Relaxed structures: MgZn3O4

One point defect at a time was put into MgZn3O4: Zn vacancy; Mg-on-Zn antisite; Zn-on-Mg antisite. The perfect cell has 32 atoms. Its lattice was held, and the atoms relaxed.

MgZn3O4 (Pm-3m), relaxed in PBE+D4 (CP2K):
{"group": "Pm-3m", "cell": {"a": 4.304}, "sites": [["Mg", "1b", 0.5, 0.5, 0.5], ["O", "1a", 0, 0, 0], ["O", "3c", 0, 0.5, 0.5], ["Zn", "3d", 0, 0, 0.5]]}

A neutral Zn vacancy in MgZn3O4 (Pm-3m), 32-atom cell, spin-polarized, relaxed in PBE (VASP):
{"group": "I4/mmm", "cell": {"a": 8.637, "c": 8.637}, "sites": [["Mg", "8h", 0.2474, 0.2474, 0], ["O", "4d", 0, 0.5, 0.25], ["O", "4e", 0, 0, 0.2672], ["O", "8f", 0.25, 0.25, 0.25], ["O", "8i", 0, 0.2673, 0], ["O", "8j", 0, 0.2492, 0.5], ["Zn", "2b", 0, 0, 0.5], ["Zn", "4c", 0, 0.5, 0], ["Zn", "16n", 0, 0.2456, 0.2444]]}

A neutral Zn-on-Mg antisite in MgZn3O4 (Pm-3m), 32-atom cell, relaxed in PBE (VASP):
{"group": "Im-3m", "cell": {"a": 8.637}, "sites": [["Mg", "6b", 0, 0, 0.5], ["O", "8c", 0.25, 0.25, 0.25], ["O", "12d", 0, 0.25, 0.5], ["O", "12e", 0, 0, 0.2528], ["Zn", "2a", 0, 0, 0], ["Zn", "24h", 0, 0.2501, 0.2501]]}

A neutral Zn-on-Mg antisite in MgZn3O4 (Pm-3m), 32-atom cell, relaxed in PBE+D4 (CP2K):
{"group": "Im-3m", "cell": {"a": 8.607}, "sites": [["Mg", "6b", 0, 0, 0.5], ["O", "8c", 0.25, 0.25, 0.25], ["O", "12d", 0, 0.25, 0.5], ["O", "12e", 0, 0, 0.252], ["Zn", "2a", 0, 0, 0], ["Zn", "24h", 0, 0.2499, 0.2499]]}
